Orthorhombic ZrFeSi from first principles

The starting structure is Materials Project mp-1102452.

Method
VASP relaxed the atoms and the lattice in PBE, with PBE PAW potentials (Si, Fe_pv, Zr_sv), a 520 eV cutoff, Gaussian smearing of 0.1 eV and 4×7×4 k-points along the computed cell's own vectors. The spins are collinear and spin–orbit coupling is left out, so no moment has an orbital part. An atom's moment is the part within a sphere round it, so the atoms' moments needn't add up to the cell's.

Computing times, on virtual CPUs of a shared Intel Xeon server
Method | k-points | Work | Runs | Total CPU time
PBE (VASP) | 4×7×4 | 1 cell of 12 atoms, relaxed | 7 | 3.4 h
A total includes any relaxation, mostly from another method's geometry, and further runs for band edges, spin states, other properties or references, whose cells and meshes can differ.

The PBE formation energy is against the pure elements, each relaxed by the same method, and has no fitted corrections. In a test on known compounds, such values lay typically 0.05 eV per atom from measured enthalpies, and over 0.18 in one case of ten. It doesn't show whether the crystal is stable against other compounds.

Structure
The crystal is orthorhombic, Pnma (No. 62), with a = 6.460 Å, b = 4.004 Å, c = 6.911 Å. These and the sites are of the conventional cell, and the computed one has 12 atoms.

Element | Site | Position | Spin moment in PBE (μB)
Si | 4c | 0.2071, 1/4, 0.1056 | 0.00
Fe | 4c | 0.3461, 1/4, 0.4359 | 0.00
Zr | 4c | 0.0108, 1/4, 0.6969 | 0.00

Results
Net spin moment of the 12-atom cell: PBE gives 0.00 μB
Formation energy: PBE gives −0.772 eV/atom
Volume: PBE gives 14.90 Å³ per atom

In PBE the state given has no atom with a moment of 0.1 μB or more, and no gap or one of under 0.1 eV. Its spins started with sizes of 3 μB on Fe. The crystal was first relaxed from a start with parallel spins, and two other patterns of signs were then tried at that geometry. Both ended with much the same moments as the first. An order that wasn't tried may lie lower. The relaxation kept the symmetry of the atoms and their starting spins. Any distortions of under 0.02 Å were then averaged out.